Ag2AlGaS4 (P3m1)

This crystal was derived from AgAlS2 (P3m1) by making a 1 + 1 superlattice of Al and Ga (0001) planes.

Structure relaxed by HSE06 in our DFT code. Also run on that structure: RPA@r2SCAN (VASP). Relaxed separately: r2SCAN (our DFT code).

Computing times, on virtual CPUs of a shared AMD EPYC server
Method | k-points | One run
HSE06 (our DFT code) | 9×9×2 | 1.7 min on 2 CPUs
HSE06 (VASP) | 7×7×2 | not given
r2SCAN (our DFT code) | 9×9×2 | 42 s on 1 CPU
mBJ (VASP) | 9×9×2 | not given
DD-RSH-CAM (VASP) | 5×5×1 | not given
RPA@r2SCAN (VASP) | n/a | not given
One run is the wall time to compute the 8-atom cell from scratch, at fixed geometry with those k-points, plus any analysis of its bands, orbitals and charges, which differs between methods. One run of DD-RSH-CAM (VASP) leaves out the run for its permittivity. Semilocal runs correct the energies, forces and stresses of HSE06 (VASP) for a coarse k-mesh, and a single run's time leaves them out. The RPA's time for a cell covers about twenty starts of its program, on the primitive cell and several k-meshes, which count as one run.

The formation energy's elemental references include the S8 molecule. The RPA's numerical error is about 5 meV per atom in a crystal with a clear gap and 15 in one without, or at times three times that, so it doesn't resolve smaller differences.

data_Ag2AlGaS4
_symmetry_space_group_name_H-M 'P3m1'
_symmetry_Int_Tables_number 156
_cell_length_a 3.547
_cell_length_b 3.547
_cell_length_c 13.715
_cell_angle_alpha 90
_cell_angle_beta 90
_cell_angle_gamma 120
loop_
_atom_site_label
_atom_site_fract_x
_atom_site_fract_y
_atom_site_fract_z
Ga1 0.3333 0.6667 0.2317
Al1 0.3333 0.6667 0.7318
S1 0 0 0.3235
S2 0 0 0.8209
S3 0.6667 0.3333 0.1264
S4 0.6667 0.3333 0.6306
Ag1 0 0 0.9991
Ag2 0 0 0.501

Al has 6 S at 2.39 to 2.47 Å; Ga has 6 S at 2.40 to 2.51 Å; Ag has 4 S at 2.43 to 2.71 Å.

Property | HSE06 | r2SCAN | RPA@r2SCAN
Band gap (eV) | 1.95 | 1.36 | n/a
Formation energy (eV/atom) | −0.656 | −0.683 | −0.772
Volume per atom (Å³) | 18.68 | 18.61 | n/a
Harmonic-mean electron mass (m_e) | 0.355 | 0.356 | n/a
Harmonic-mean hole mass (m_e) | 0.60 | 0.64 | n/a

In HSE06 the gap is indirect. Local-orbital LDA in the program CP2K disagrees on the band gap, giving 0.84 eV. PBEsol in our DFT code disagrees on the band gap, giving 0.85 eV.

At 0 K, PBEsol in our DFT code finds a vibration that is very soft or unstable.